Relaxed structures: Hf2AlN

In Hf2AlN, a fraction x of the N atoms was replaced by C. Every composition used one cell of 12 atoms with 3 of these sites, and the atoms and the lattice relaxed.

Hf2AlN (C2/m), relaxed in r2SCAN (our DFT code):
{"group": "C2/m", "cell": {"a": 5.492, "b": 3.172, "c": 7.435, "beta": 104.32}, "sites": [["Al", "2a", 0, 0, 0], ["Hf", "4i", 0.2265, 0, 0.6781], ["N", "2d", 0, 0.5, 0.5]]}

Hf2AlN (C2/m), relaxed in PBEsol (our DFT code):
{"group": "C2/m", "cell": {"a": 5.466, "b": 3.157, "c": 7.405, "beta": 104.31}, "sites": [["Al", "2a", 0, 0, 0], ["Hf", "4i", 0.2262, 0, 0.6771], ["N", "2d", 0, 0.5, 0.5]]}

Hf2AlN (C2/m), relaxed in BEEF-vdW (VASP):
{"group": "C2/m", "cell": {"a": 5.513, "b": 3.185, "c": 7.46, "beta": 104.33}, "sites": [["Al", "2a", 0, 0, 0], ["Hf", "4i", 0.2266, 0, 0.6782], ["N", "2d", 0, 0.5, 0.5]]}

Hf2AlN (C2/m), relaxed in r2SCAN+SOC (our DFT code):
{"group": "C2/m", "cell": {"a": 5.488, "b": 3.17, "c": 7.431, "beta": 104.31}, "sites": [["Al", "2a", 0, 0, 0], ["Hf", "4i", 0.2265, 0, 0.6781], ["N", "2d", 0, 0.5, 0.5]]}

Hf2AlN (C2/m), relaxed in HISS (our DFT code):
{"group": "C2/m", "cell": {"a": 5.49, "b": 3.171, "c": 7.406, "beta": 104.38}, "sites": [["Al", "2a", 0, 0, 0], ["Hf", "4i", 0.2264, 0, 0.6778], ["N", "2d", 0, 0.5, 0.5]]}

Hf2AlN (C2/m), relaxed in HSE06 (our DFT code):
{"group": "C2/m", "cell": {"a": 5.502, "b": 3.178, "c": 7.428, "beta": 104.39}, "sites": [["Al", "2a", 0, 0, 0], ["Hf", "4i", 0.2265, 0, 0.6774], ["N", "2d", 0, 0.5, 0.5]]}

Hf6Al3CN2 (C2/m), relaxed in PBEsol (our DFT code):
{"group": "C2/m", "cell": {"a": 5.516, "b": 9.552, "c": 7.38, "beta": 104.4}, "sites": [["Al", "2a", 0, 0, 0], ["Al", "4g", 0, 0.3337, 0], ["C", "2d", 0, 0.5, 0.5], ["Hf", "4i", 0.225, 0, 0.6767], ["Hf", "8j", 0.2257, 0.3332, 0.677], ["N", "4h", 0, "1/6", 0.5]]}

Hf6Al3CN2 (C2/m), relaxed in BEEF-vdW (VASP):
{"group": "C2/m", "cell": {"a": 5.564, "b": 9.635, "c": 7.434, "beta": 104.42}, "sites": [["Al", "2a", 0, 0, 0], ["Al", "4g", 0, 0.3333, 0], ["C", "2d", 0, 0.5, 0.5], ["Hf", "4i", 0.226, 0, 0.6776], ["Hf", "8j", 0.2256, 0.3335, 0.6778], ["N", "4h", 0, 0.1666, 0.5]]}

Hf6Al3CN2 (C2/m), relaxed in r2SCAN+SOC (our DFT code):
{"group": "C2/m", "cell": {"a": 5.541, "b": 9.596, "c": 7.405, "beta": 104.43}, "sites": [["Al", "2a", 0, 0, 0], ["Al", "4g", 0, 0.3331, 0], ["C", "2d", 0, 0.5, 0.5], ["Hf", "4i", 0.2258, 0, 0.6776], ["Hf", "8j", 0.2258, 0.3334, 0.6776], ["N", "4h", 0, 0.1666, 0.5]]}

Hf6Al3CN2 (C2/m), relaxed in HISS (our DFT code):
{"group": "C2/m", "cell": {"a": 5.541, "b": 9.6, "c": 7.386, "beta": 104.48}, "sites": [["Al", "2a", 0, 0, 0], ["Al", "4g", 0, 0.3325, 0], ["C", "2d", 0, 0.5, 0.5], ["Hf", "4i", 0.2262, 0, 0.6774], ["Hf", "8j", 0.2255, 0.3336, 0.6771], ["N", "4h", 0, 0.1666, 0.5]]}

Hf6Al3CN2 (C2/m), relaxed in HSE06 (our DFT code):
{"group": "C2/m", "cell": {"a": 5.555, "b": 9.622, "c": 7.405, "beta": 104.47}, "sites": [["Al", "2a", 0, 0, 0], ["Al", "4g", 0, 0.3329, 0], ["C", "2d", 0, 0.5, 0.5], ["Hf", "4i", 0.2258, 0, 0.6771], ["Hf", "8j", 0.2255, 0.3334, 0.677], ["N", "4h", 0, 0.1666, 0.5]]}

Hf6Al3C2N (C2/m), relaxed in PBEsol (our DFT code):
{"group": "C2/m", "cell": {"a": 5.571, "b": 9.649, "c": 7.361, "beta": 104.61}, "sites": [["Al", "2a", 0, 0, 0], ["Al", "4g", 0, 0.3327, 0], ["C", "4h", 0, 0.1667, 0.5], ["Hf", "4i", 0.2257, 0, 0.6758], ["Hf", "8j", 0.2249, 0.3336, 0.6757], ["N", "2d", 0, 0.5, 0.5]]}

Hf6Al3C2N (C2/m), relaxed in r2SCAN+SOC (our DFT code):
{"group": "C2/m", "cell": {"a": 5.602, "b": 9.702, "c": 7.377, "beta": 104.65}, "sites": [["Al", "2a", 0, 0, 0], ["Al", "4g", 0, 0.3332, 0], ["C", "4h", 0, 0.1667, 0.5], ["Hf", "4i", 0.2256, 0, 0.6764], ["Hf", "8j", 0.2253, 0.3334, 0.6766], ["N", "2d", 0, 0.5, 0.5]]}

Hf6Al3C2N (C2/m), relaxed in HISS (our DFT code):
{"group": "C2/m", "cell": {"a": 5.61, "b": 9.716, "c": 7.353, "beta": 104.71}, "sites": [["Al", "2a", 0, 0, 0], ["Al", "4g", 0, 0.3334, 0], ["C", "4h", 0, 0.1667, 0.5], ["Hf", "4i", 0.2249, 0, 0.6753], ["Hf", "8j", 0.2252, 0.3333, 0.6757], ["N", "2d", 0, 0.5, 0.5]]}

Hf2AlC (C2/m), relaxed in r2SCAN (our DFT code):
{"group": "C2/m", "cell": {"a": 5.652, "b": 3.264, "c": 7.409, "beta": 104.78}, "sites": [["Al", "2a", 0, 0, 0], ["C", "2d", 0, 0.5, 0.5], ["Hf", "4i", 0.2251, 0, 0.6745]]}

Hf2AlC (C2/m), relaxed in PBEsol (our DFT code):
{"group": "C2/m", "cell": {"a": 5.616, "b": 3.243, "c": 7.384, "beta": 104.71}, "sites": [["Al", "2a", 0, 0, 0], ["C", "2d", 0, 0.5, 0.5], ["Hf", "4i", 0.2248, 0, 0.6739]]}

Hf2AlC (C2/m), relaxed in BEEF-vdW (VASP):
{"group": "C2/m", "cell": {"a": 5.663, "b": 3.271, "c": 7.432, "beta": 104.75}, "sites": [["Al", "2a", 0, 0, 0], ["C", "2d", 0, 0.5, 0.5], ["Hf", "4i", 0.225, 0, 0.6744]]}

Hf2AlC (C2/m), relaxed in r2SCAN+SOC (our DFT code):
{"group": "C2/m", "cell": {"a": 5.646, "b": 3.261, "c": 7.405, "beta": 104.77}, "sites": [["Al", "2a", 0, 0, 0], ["C", "2d", 0, 0.5, 0.5], ["Hf", "4i", 0.2251, 0, 0.6746]]}

Hf2AlC (C2/m), relaxed in HISS (our DFT code):
{"group": "C2/m", "cell": {"a": 5.647, "b": 3.262, "c": 7.402, "beta": 104.8}, "sites": [["Al", "2a", 0, 0, 0], ["C", "2d", 0, 0.5, 0.5], ["Hf", "4i", 0.2249, 0, 0.6737]]}

Hf2AlC (C2/m), relaxed in HSE06 (our DFT code):
{"group": "C2/m", "cell": {"a": 5.661, "b": 3.27, "c": 7.42, "beta": 104.79}, "sites": [["Al", "2a", 0, 0, 0], ["C", "2d", 0, 0.5, 0.5], ["Hf", "4i", 0.2248, 0, 0.6736]]}
